Relaxed structures: ScNbSi2

Films of ScNbSi2 with (010) faces were cut to different thicknesses. Each has the bulk's composition, and bare surfaces. Indices refer to the conventional cell of the ordered crystal (Pmc21). The in-plane lattice was held at the bulk's, and all atoms relaxed.

The (010) surface of ScNbSi2 (Pmc21), 5.2 Å film, relaxed in PBE:
8
Lattice="6.7875 0 0 0 3.7304 0 0 0 17.0265" pbc="T T F"
Si 3.218 0 6.365
Sc 1.082 1.865 6.663
Si 3.703 1.865 7.801
Nb 5.572 0 8.023
Nb 2.178 0 9.004
Si 0.309 1.865 9.225
Sc 4.476 1.865 10.363
Si 6.612 0 10.661

The (010) surface of ScNbSi2 (Pmc21), 10.4 Å film, relaxed in PBE:
16
Lattice="6.7875 0 0 0 3.7304 0 0 0 22.2131" pbc="T T F"
Si 3.247 0 6.4
Sc 1.117 1.865 6.581
Si 3.658 1.865 7.838
Nb 5.584 0 7.989
Nb 2.175 0 9.14
Si 0.311 1.865 9.09
Sc 4.556 1.865 10.39
Si 6.502 0 10.545
Si 3.108 0 11.668
Sc 1.163 1.865 11.823
Nb 5.569 0 13.073
Si 3.705 1.865 13.123
Nb 2.191 0 14.224
Si 0.264 1.865 14.375
Sc 4.51 1.865 15.633
Si 6.64 0 15.813

The (010) surface of ScNbSi2 (Pmc21), 15.6 Å film, relaxed in PBE:
24
Lattice="6.7875 0 0 0 3.7304 0 0 0 27.3997" pbc="T T F"
Si 3.249 0 6.405
Sc 1.117 1.865 6.58
Si 3.658 1.865 7.842
Nb 5.579 0 7.981
Nb 2.177 0 9.145
Si 0.307 1.865 9.087
Sc 4.558 1.865 10.405
Si 6.504 0 10.534
Si 3.11 0 11.677
Sc 1.186 1.865 11.772
Nb 5.589 0 13.074
Si 3.691 1.865 13.117
Nb 2.196 0 14.326
Si 0.297 1.865 14.283
Sc 4.58 1.865 15.628
Si 6.504 0 15.723
Si 3.11 0 16.866
Sc 1.165 1.865 16.995
Nb 5.57 0 18.255
Si 3.701 1.865 18.313
Nb 2.185 0 19.418
Si 0.264 1.865 19.558
Sc 4.51 1.865 20.82
Si 6.643 0 20.995
